Relaxed structures: ZrRhPdAl

One point defect at a time was put into ZrRhPdAl: Zr vacancy; Zr-on-Rh antisite; Pd-on-Rh antisite. The perfect cell has 32 atoms. Its lattice was held, and the atoms relaxed.

A neutral Zr vacancy in ZrRhPdAl (I-4m2), 32-atom cell, relaxed in r2SCAN (VASP):
{"group": "I-4m2", "cell": {"a": 8.352, "c": 14.668}, "sites": [["Al", "2c", 0, 0.5, 0.25], ["Al", "2d", 0, 0.5, 0.75], ["Al", "4e", 0, 0, 0.2496], ["Al", "8g", 0.236, 0.236, 0], ["Pd", "8i", 0, 0.2419, 0.1202], ["Pd", "8i", 0, 0.2477, 0.6225], ["Rh", "8i", 0, 0.2503, 0.3751], ["Rh", "8i", 0, 0.2518, 0.8712], ["Zr", "2b", 0, 0, 0.5], ["Zr", "4f", 0, 0.5, 0.0006], ["Zr", "8h", 0.2493, 0.2507, 0.25]]}

A neutral Zr vacancy in ZrRhPdAl (I-4m2), 32-atom cell, relaxed in PBEsol (VASP):
{"group": "I-4m2", "cell": {"a": 8.272, "c": 14.677}, "sites": [["Al", "2c", 0, 0.5, 0.25], ["Al", "2d", 0, 0.5, 0.75], ["Al", "4e", 0, 0, 0.2499], ["Al", "8g", 0.2346, 0.2346, 0], ["Pd", "8i", 0, 0.2424, 0.1212], ["Pd", "8i", 0, 0.2478, 0.6226], ["Rh", "8i", 0, 0.2503, 0.3753], ["Rh", "8i", 0, 0.2518, 0.8712], ["Zr", "2b", 0, 0, 0.5], ["Zr", "4f", 0, 0.5, 0.0006], ["Zr", "8h", 0.2495, 0.2505, 0.25]]}

A neutral Zr-on-Rh antisite in ZrRhPdAl (I-4m2), 32-atom cell, relaxed in r2SCAN (VASP):
{"group": "I-4m2", "cell": {"a": 8.352, "c": 14.668}, "sites": [["Al", "8i", 0, 0.2472, 0.6176], ["Al", "8i", 0, 0.2528, 0.1266], ["Pd", "2a", 0, 0, 0], ["Pd", "2b", 0, 0, 0.5], ["Pd", "4f", 0, 0.5, 0.504], ["Pd", "8h", 0.2488, 0.2512, 0.25], ["Rh", "2c", 0, 0.5, 0.25], ["Rh", "4e", 0, 0, 0.254], ["Rh", "8g", 0.2484, 0.2484, 0], ["Zr", "2d", 0, 0.5, 0.75], ["Zr", "8i", 0, 0.2427, 0.8787], ["Zr", "8i", 0, 0.2532, 0.3744]]}

A neutral Zr-on-Rh antisite in ZrRhPdAl (I-4m2), 32-atom cell, relaxed in PBEsol (VASP):
{"group": "I-4m2", "cell": {"a": 8.272, "c": 14.677}, "sites": [["Al", "8i", 0, 0.2468, 0.6179], ["Al", "8i", 0, 0.2519, 0.1265], ["Pd", "2a", 0, 0, 0], ["Pd", "2b", 0, 0, 0.5], ["Pd", "4f", 0, 0.5, 0.5027], ["Pd", "8h", 0.2486, 0.2514, 0.25], ["Rh", "2c", 0, 0.5, 0.25], ["Rh", "4e", 0, 0, 0.253], ["Rh", "8g", 0.2486, 0.2486, 0], ["Zr", "2d", 0, 0.5, 0.75], ["Zr", "8i", 0, 0.2442, 0.8785], ["Zr", "8i", 0, 0.2531, 0.3742]]}

A neutral Pd-on-Rh antisite in ZrRhPdAl (I-4m2), 32-atom cell, relaxed in r2SCAN (VASP):
{"group": "I-4m2", "cell": {"a": 8.352, "c": 14.668}, "sites": [["Al", "8i", 0, 0.2485, 0.6236], ["Al", "8i", 0, 0.251, 0.1253], ["Pd", "2a", 0, 0, 0], ["Pd", "2b", 0, 0, 0.5], ["Pd", "2d", 0, 0.5, 0.75], ["Pd", "4f", 0, 0.5, 0.5023], ["Pd", "8h", 0.2493, 0.2507, 0.25], ["Rh", "2c", 0, 0.5, 0.25], ["Rh", "4e", 0, 0, 0.2514], ["Rh", "8g", 0.2492, 0.2492, 0], ["Zr", "8i", 0, 0.2469, 0.8752], ["Zr", "8i", 0, 0.2513, 0.3754]]}

A neutral Pd-on-Rh antisite in ZrRhPdAl (I-4m2), 32-atom cell, relaxed in PBEsol (VASP):
{"group": "I-4m2", "cell": {"a": 8.272, "c": 14.677}, "sites": [["Al", "8i", 0, 0.2487, 0.6237], ["Al", "8i", 0, 0.251, 0.1252], ["Pd", "2a", 0, 0, 0], ["Pd", "2b", 0, 0, 0.5], ["Pd", "2d", 0, 0.5, 0.75], ["Pd", "4f", 0, 0.5, 0.5022], ["Pd", "8h", 0.2493, 0.2507, 0.25], ["Rh", "2c", 0, 0.5, 0.25], ["Rh", "4e", 0, 0, 0.2513], ["Rh", "8g", 0.2491, 0.2491, 0], ["Zr", "8i", 0, 0.2469, 0.8752], ["Zr", "8i", 0, 0.2512, 0.3755]]}
